Zn3Hg5Se4Te4 (P3m1)

Zn3Hg5Se4Te4 was modelled from Zn2SeTe (Cm; itself made from CdTe by substitution) by replacing 62.5% of the Zn by Hg in an ordered pattern, then rearranging the Hg and Zn atoms into a pattern of space group Cm.

We optimised the atoms and lattice with plane-wave r2SCAN in VASP, keeping the symmetry. We then ran the hybrid HSE06 (VASP) on the result. For comparison we relaxed it with PBEsol (VASP).

Computing times, on virtual CPUs of a shared Intel Xeon server
Method | k-points | One run
r2SCAN (VASP) | 3×3×3 | not given
r2SCAN (GPAW) | 3×3×3 | 17 min on 8 CPUs
PBEsol (VASP) | 3×3×3 | not given
revTPSS (VASP) | 3×3×3 | not given
HSE06 (VASP) | 2×2×2 | not given
HSEsol (VASP) | 2×2×2 | not given
One run is the wall time to compute the 16-atom cell from scratch, at fixed geometry with those k-points, plus any analysis of its bands, orbitals and charges, which differs between methods.

Spin-orbit coupling is left out of the properties listed below, though the crystal holds Hg and Te.

Trigonal, P3m1 (No. 156), with a = 8.773 Å, c = 7.176 Å
Zn 3d (0.5006, 0.0013, 0.013)
Hg 1a (0, 0, 0.007), 3d (0.1692, 0.3385, 0.490), 1c (2/3, 1/3, 0.497)
Se 3d (0.5012, 0.0024, 0.355), 1a (0, 0, 0.381)
Te 3d (0.1749, 0.3498, 0.883), 1c (2/3, 1/3, 0.890)

Zn has 1 Se at 2.45 and 3 Te at 2.65 to 2.67 Å.

Property | Method and value
Band gap (eV) | r2SCAN gives 0.00, HSE06 gives 0.34, PBEsol gives 0.00
Formation energy (eV/atom) | r2SCAN gives −0.366, PBEsol gives −0.274
Volume per atom (Å³) | r2SCAN gives 29.90, PBEsol gives 29.21
Bulk modulus (GPa) | PBEsol gives 49
Shear modulus (GPa) | PBEsol gives 16
Debye temperature from elasticity (K) | PBEsol gives 164

It has no band gap in r2SCAN. SOGGA11 in the program VASP disagrees on the volume per atom, giving 32.39 Å³.

At 0 K, PBEsol finds no imaginary vibration at the zone centre.